Crystal record: HfIn3 (I4/mmm)

HfIn3 was modelled from ZrIn3 (I4/mmm) by replacing Zr by Hf.

Method
Structure relaxed by r2SCAN in the program VASP. Relaxed separately: PBEsol (GPAW) and the machine-learned potential PET-OMat-S.

Computing times, on virtual CPUs of a shared Intel Xeon server
Method | k-points | One run
r2SCAN (VASP) | 9×9×9 | not given
r2SCAN (GPAW) | 9×9×9 | 22 min on 8 CPUs
PBEsol (GPAW) | 9×9×9 | 5.8 min on 8 CPUs
TM (VASP) | 9×9×9 | not given
PET-OMat-S | n/a | under 1 s on 1 CPU
One run is the wall time to compute the 8-atom cell from scratch, at fixed geometry with those k-points, plus any analysis of its bands, orbitals and charges, which differs between methods.

The density of states is a broadened average over interpolated bands, and can be 20% or more from the value at the Fermi level itself. The k-mesh alone can make changes of about 3% in the density of states, so its trend here is hardly resolved.

Structure
The crystal is tetragonal (I4/mmm). Its primitive cell in POSCAR format:
HfIn3
1.0
0 -4.3116 0
-4.3116 0 0
2.1558 -2.1558 -9.4752
Hf In
2 6
Direct
0.1197 0.8803 0.7606
0.8803 0.1197 0.2394
0.5 0 0
0 0.5 0
0.75 0.75 0.5
0.25 0.25 0.5
0.3763 0.6237 0.2474
0.6237 0.3763 0.7526

Properties
Method | Formation energy (eV/atom) | Volume per atom (Å³) | Bulk modulus (GPa) | Density of states within 0.4 eV of E_F (states/eV per atom)
r2SCAN | −0.156 | 22.02 | n/a | 0.30
PBEsol | −0.162 | 21.39 | n/a | 0.32
PET-OMat-S | −0.079 | 22.85 | 79 | n/a

It has no band gap in r2SCAN, and the states at the Fermi level are mainly Hf d and In p.

Stability
At 0 K, PET-OMat-S finds no imaginary vibration in a supercell of 32 atoms.